Relaxed structures: ScAu2

Films of ScAu2 with (100) faces were cut to different thicknesses. Each has the bulk's composition, and bare surfaces. The in-plane lattice was held at the bulk's, and all atoms relaxed.

The (100) surface of ScAu2 (I4/mmm), 3.5 Å film, relaxed in PBEsol (GPAW):
6
Lattice="8.7237 0 0 0 3.5129 0 0 0 14.7543" pbc="T T F"
Au 1.472 1.756 6.408
Au 7.251 1.756 6.408
Sc 4.362 1.756 6.953
Sc 0 0 7.801
Au 2.889 0 8.347
Au 5.834 0 8.347

The (100) surface of ScAu2 (I4/mmm), 5.3 Å film, relaxed in PBEsol (GPAW):
9
Lattice="8.7237 0 0 0 3.5129 0 0 0 16.5085" pbc="T T F"
Au 1.396 1.756 6.561
Sc 4.362 1.756 6.624
Au 7.327 1.756 6.561
Sc 0 0 8.254
Au 2.937 0 8.254
Au 5.787 0 8.254
Au 1.396 1.756 9.947
Sc 4.362 1.756 9.885
Au 7.327 1.756 9.947

The (100) surface of ScAu2 (I4/mmm), 7.0 Å film, relaxed in PBEsol (GPAW):
12
Lattice="8.7237 0 0 0 3.5129 0 0 0 18.2628" pbc="T T F"
Au 1.391 1.756 6.561
Au 7.333 1.756 6.561
Sc 4.362 1.756 6.668
Sc 0 0 8.187
Au 2.93 0 8.207
Au 5.793 0 8.207
Au 1.432 1.756 10.056
Sc 4.362 1.756 10.075
Au 7.292 1.756 10.056
Sc 0 0 11.594
Au 2.971 0 11.702
Au 5.753 0 11.702

The (100) surface of ScAu2 (I4/mmm), 8.8 Å film, relaxed in PBEsol (GPAW):
15
Lattice="8.7237 0 0 0 3.5129 0 0 0 20.0171" pbc="T T F"
Au 1.39 1.756 6.546
Au 7.334 1.756 6.546
Sc 4.362 1.756 6.634
Sc 0 0 8.198
Au 2.931 0 8.208
Au 5.793 0 8.208
Au 1.423 1.756 10.009
Sc 4.362 1.756 10.009
Au 7.301 1.756 10.009
Sc 0 0 11.819
Au 2.931 0 11.809
Au 5.793 0 11.809
Sc 4.362 1.756 13.384
Au 1.39 1.756 13.471
Au 7.334 1.756 13.471
